Relaxed structures: Mg2SnZnO4

In Mg2SnZnO4, one Zn atom in 4 was replaced by Al, Cu or Au. All runs used one cell of 32 atoms, in which the atoms and the lattice relaxed.

Mg2SnZnO4 (Pmm2), relaxed in r2SCAN+D3(BJ):
{"group": "Pmm2", "cell": {"a": 4.151, "b": 6.829, "c": 3.304}, "sites": [["Mg", "2g", 0, 0.2087, 0.1915], ["O", "1a", 0, 0, 0.6623], ["O", "1b", 0, 0.5, 0.1179], ["O", "2h", 0.5, 0.2009, 0.1479], ["Sn", "1d", 0.5, 0.5, 0.87], ["Zn", "1c", 0.5, 0, 0.6708]]}

Mg2SnZnO4 (Pmm2), relaxed in r2SCAN+D3(BJ)-ATM:
{"group": "Pmm2", "cell": {"a": 4.153, "b": 6.838, "c": 3.313}, "sites": [["Mg", "2g", 0, 0.2087, 0.1916], ["O", "1a", 0, 0, 0.6614], ["O", "1b", 0, 0.5, 0.1184], ["O", "2h", 0.5, 0.2009, 0.1476], ["Sn", "1d", 0.5, 0.5, 0.8706], ["Zn", "1c", 0.5, 0, 0.6712]]}

Al substituting for Zn in Mg2SnZnO4 (Pmm2), 1 in 4, spin-polarized, relaxed in r2SCAN+D3(BJ):
{"group": "Fmm2", "cell": {"a": 8.338, "b": 13.864, "c": 12.932}, "sites": [["Al", "4a", 0, 0, 0.0852], ["Mg", "16e", 0.2491, 0.1046, 0.4536], ["Mg", "16e", 0.2492, 0.1043, 0.2034], ["O", "8b", 0.25, 0.25, 0.2178], ["O", "8b", 0.25, 0.25, 0.4688], ["O", "8c", 0, 0.0922, 0.1988], ["O", "8c", 0, 0.0931, 0.9758], ["O", "8c", 0, 0.0976, 0.4647], ["O", "8c", 0, 0.0976, 0.714], ["O", "8d", 0.2356, 0, 0.0844], ["O", "8d", 0.2492, 0, 0.3342], ["Sn", "8c", 0, 0.2482, 0.7772], ["Sn", "8c", 0, 0.2491, 0.532], ["Zn", "4a", 0, 0, 0.3319], ["Zn", "4a", 0, 0, 0.5841], ["Zn", "4a", 0, 0, 0.8355]]}

Al substituting for Zn in Mg2SnZnO4 (Pmm2), 1 in 4, spin-polarized, relaxed in rVV10:
{"group": "Fmm2", "cell": {"a": 8.399, "b": 14.093, "c": 13.339}, "sites": [["Al", "4a", 0, 0, 0.0842], ["Mg", "16e", 0.2492, 0.105, 0.4527], ["Mg", "16e", 0.2495, 0.1049, 0.2019], ["O", "8b", 0.25, 0.25, 0.2163], ["O", "8b", 0.25, 0.25, 0.4658], ["O", "8c", 0, 0.0928, 0.1969], ["O", "8c", 0, 0.0934, 0.977], ["O", "8c", 0, 0.0983, 0.4637], ["O", "8c", 0, 0.0988, 0.7135], ["O", "8d", 0.2359, 0, 0.0851], ["O", "8d", 0.2495, 0, 0.335], ["Sn", "8c", 0, 0.2482, 0.7851], ["Sn", "8c", 0, 0.2494, 0.5386], ["Zn", "4a", 0, 0, 0.3297], ["Zn", "4a", 0, 0, 0.5811], ["Zn", "4a", 0, 0, 0.8326]]}

Al substituting for Zn in Mg2SnZnO4 (Pmm2), 1 in 4, spin-polarized, relaxed in r2SCAN+D3(BJ)-ATM:
{"group": "Fmm2", "cell": {"a": 8.342, "b": 13.882, "c": 12.961}, "sites": [["Al", "4a", 0, 0, 0.0852], ["Mg", "16e", 0.2491, 0.1046, 0.4536], ["Mg", "16e", 0.2492, 0.1042, 0.2034], ["O", "8b", 0.25, 0.25, 0.2176], ["O", "8b", 0.25, 0.25, 0.4686], ["O", "8c", 0, 0.0921, 0.1988], ["O", "8c", 0, 0.0931, 0.976], ["O", "8c", 0, 0.0975, 0.4648], ["O", "8c", 0, 0.0975, 0.7141], ["O", "8d", 0.2356, 0, 0.0845], ["O", "8d", 0.2492, 0, 0.3344], ["Sn", "8c", 0, 0.2482, 0.777], ["Sn", "8c", 0, 0.249, 0.5318], ["Zn", "4a", 0, 0, 0.3319], ["Zn", "4a", 0, 0, 0.5841], ["Zn", "4a", 0, 0, 0.8354]]}

Cu substituting for Zn in Mg2SnZnO4 (Pmm2), 1 in 4, spin-polarized, relaxed in r2SCAN+D3(BJ):
{"group": "Fmm2", "cell": {"a": 8.402, "b": 13.571, "c": 13.063}, "sites": [["Cu", "4a", 0, 0, 0.0847], ["Mg", "16e", 0.2498, 0.1034, 0.4537], ["Mg", "16e", 0.2498, 0.1035, 0.7019], ["O", "8b", 0.25, 0.25, 0.2228], ["O", "8b", 0.25, 0.25, 0.4721], ["O", "8c", 0, 0.0997, 0.9641], ["O", "8c", 0, 0.0999, 0.2102], ["O", "8c", 0, 0.1018, 0.4593], ["O", "8c", 0, 0.1019, 0.7155], ["O", "8d", 0.2393, 0, 0.583], ["O", "8d", 0.2499, 0, 0.3333], ["Sn", "8c", 0, 0.2499, 0.5316], ["Sn", "8c", 0, 0.25, 0.7807], ["Zn", "4a", 0, 0, 0.3326], ["Zn", "4a", 0, 0, 0.5812], ["Zn", "4a", 0, 0, 0.8338]]}

Cu substituting for Zn in Mg2SnZnO4 (Pmm2), 1 in 4, spin-polarized, relaxed in rVV10:
{"group": "Fmm2", "cell": {"a": 8.359, "b": 13.878, "c": 13.632}, "sites": [["Cu", "4a", 0, 0, 0.0791], ["Mg", "16e", 0.2473, 0.1048, 0.2006], ["Mg", "16e", 0.2488, 0.1046, 0.951], ["O", "8b", 0.25, 0.25, 0.2204], ["O", "8b", 0.25, 0.25, 0.4692], ["O", "8c", 0, 0.1014, 0.7108], ["O", "8c", 0, 0.1021, 0.4646], ["O", "8c", 0, 0.1035, 0.9562], ["O", "8c", 0, 0.1039, 0.2181], ["O", "8d", 0.2467, 0, 0.0851], ["O", "8d", 0.2493, 0, 0.3357], ["Sn", "8c", 0, 0.2488, 0.7888], ["Sn", "8c", 0, 0.2489, 0.038], ["Zn", "4a", 0, 0, 0.3311], ["Zn", "4a", 0, 0, 0.5806], ["Zn", "4a", 0, 0, 0.8292]]}

Cu substituting for Zn in Mg2SnZnO4 (Pmm2), 1 in 4, spin-polarized, relaxed in r2SCAN+D3(BJ)-ATM:
{"group": "Fmm2", "cell": {"a": 8.407, "b": 13.585, "c": 13.096}, "sites": [["Cu", "4a", 0, 0, 0.0847], ["Mg", "16e", 0.2497, 0.1034, 0.4537], ["Mg", "16e", 0.2497, 0.1035, 0.7019], ["O", "8b", 0.25, 0.25, 0.2226], ["O", "8b", 0.25, 0.25, 0.4721], ["O", "8c", 0, 0.0996, 0.9643], ["O", "8c", 0, 0.0998, 0.2101], ["O", "8c", 0, 0.1018, 0.4593], ["O", "8c", 0, 0.1019, 0.7157], ["O", "8d", 0.239, 0, 0.5833], ["O", "8d", 0.2498, 0, 0.3335], ["Sn", "8c", 0, 0.2499, 0.5313], ["Sn", "8c", 0, 0.25, 0.2805], ["Zn", "4a", 0, 0, 0.3325], ["Zn", "4a", 0, 0, 0.581], ["Zn", "4a", 0, 0, 0.8337]]}

Au substituting for Zn in Mg2SnZnO4 (Pmm2), 1 in 4, spin-polarized, relaxed in r2SCAN+D3(BJ):
32
Lattice="-3.9576 -0.026 -7.2707 3.9576 -0.026 -7.2707 -3.9576 -6.9441 -0.0268" pbc="T T T"
O -0.136 -0.442 -12.434
Au -1.984 -6.023 -11.609
Sn -1.984 -3.368 -11.153
O 0.058 -3.219 -10.548
Mg 0.029 -1.161 -10.459
O -1.984 -1.317 -10.335
Mg -3.982 -5.109 -9.846
O -1.984 -4.377 -9.216
O -3.906 -6.807 -8.779
Zn -1.984 -0.335 -8.504
Zn 1.973 -0.348 -8.473
Sn -1.984 -3.842 -7.306
O -1.984 -1.825 -7.171
O -5.942 -5.808 -7.124
O 1.973 -1.836 -7.111
O -4.004 -3.853 -6.909
O 0.035 -3.853 -6.909
O -1.984 -5.793 -6.717
Mg -4.051 -5.922 -6.63
Mg 0.082 -5.922 -6.63
Mg -4.023 -1.888 -6.438
Mg 0.054 -1.888 -6.438
O 0.124 -0.416 -5.164
Zn -1.984 -6.763 -4.772
Sn -1.984 -3.272 -4.187
O -1.984 -5.29 -3.425
O -0.07 -3.193 -3.277
Mg -0.04 -1.135 -3.189
O -1.984 -1.325 -3.111
Mg -3.945 -5.083 -2.576
O -4.02 -6.781 -1.508
Sn -1.984 -3.759 -0.686

Au substituting for Zn in Mg2SnZnO4 (Pmm2), 1 in 4, spin-polarized, relaxed in rVV10 (doubtful):
32
Lattice="-3.9903 -0.0587 -7.5186 3.9903 -0.0587 -7.5186 -3.9903 -7.0787 -0.0584" pbc="T T T"
O -0.158 -0.537 -12.871
Au -2.001 -6.189 -12.053
Sn -2.001 -3.442 -11.557
O 0.089 -3.314 -10.845
Mg 0.028 -1.226 -10.803
O -2.001 -1.382 -10.672
Mg -4.043 -5.262 -10.235
O -2.001 -4.577 -9.621
O -3.958 -6.959 -9.149
Zn -2.001 -0.389 -8.765
Zn 1.989 -0.395 -8.762
Sn -2.001 -3.969 -7.702
O -5.991 -5.981 -7.356
O -2.001 -1.926 -7.412
O 1.989 -1.91 -7.374
O -4.014 -3.958 -7.124
O 0.013 -3.958 -7.124
O -2.001 -5.923 -6.993
Mg -4.083 -6.059 -6.841
Mg 0.081 -6.059 -6.841
Mg -4.062 -1.968 -6.65
Mg 0.06 -1.968 -6.65
O 0.146 -0.478 -5.352
Zn -2.001 -6.903 -4.946
Sn -2.001 -3.321 -4.38
O -2.001 -5.401 -3.583
O -0.1 -3.255 -3.326
Mg -0.039 -1.167 -3.285
O -2.001 -1.267 -3.213
Mg -3.949 -5.203 -2.717
O -4.034 -6.901 -1.631
Sn -2.001 -3.838 -0.746

Au substituting for Zn in Mg2SnZnO4 (Pmm2), 1 in 4, spin-polarized, relaxed in r2SCAN+D3(BJ)-ATM:
32
Lattice="-3.9558 -0.0267 -7.3053 3.9558 -0.0267 -7.3053 -3.9558 -6.9534 -0.0275" pbc="T T T"
O -0.141 -0.446 -12.497
Au -1.984 -6.02 -11.667
Sn -1.984 -3.367 -11.193
O 0.061 -3.221 -10.591
Mg 0.029 -1.157 -10.512
O -1.984 -1.317 -10.38
Mg -3.984 -5.114 -9.893
O -1.984 -4.381 -9.26
O -3.905 -6.815 -8.825
Zn 1.972 -0.357 -8.519
Zn -1.984 -0.341 -8.542
Sn -1.984 -3.851 -7.349
O -5.939 -5.823 -7.156
O -1.984 -1.834 -7.207
O 1.972 -1.843 -7.152
O -4.001 -3.862 -6.94
O 0.034 -3.862 -6.94
O -1.984 -5.799 -6.752
Mg -4.047 -5.936 -6.665
Mg 0.08 -5.936 -6.665
Mg -4.024 -1.897 -6.462
Mg 0.056 -1.897 -6.462
O 0.13 -0.42 -5.191
Zn -1.984 -6.766 -4.798
Sn -1.984 -3.272 -4.206
O -1.984 -5.294 -3.45
O -0.073 -3.194 -3.286
Mg -0.04 -1.131 -3.207
O -1.984 -1.322 -3.122
Mg -3.939 -5.087 -2.587
O -4.017 -6.788 -1.52
Sn -1.984 -3.77 -0.687
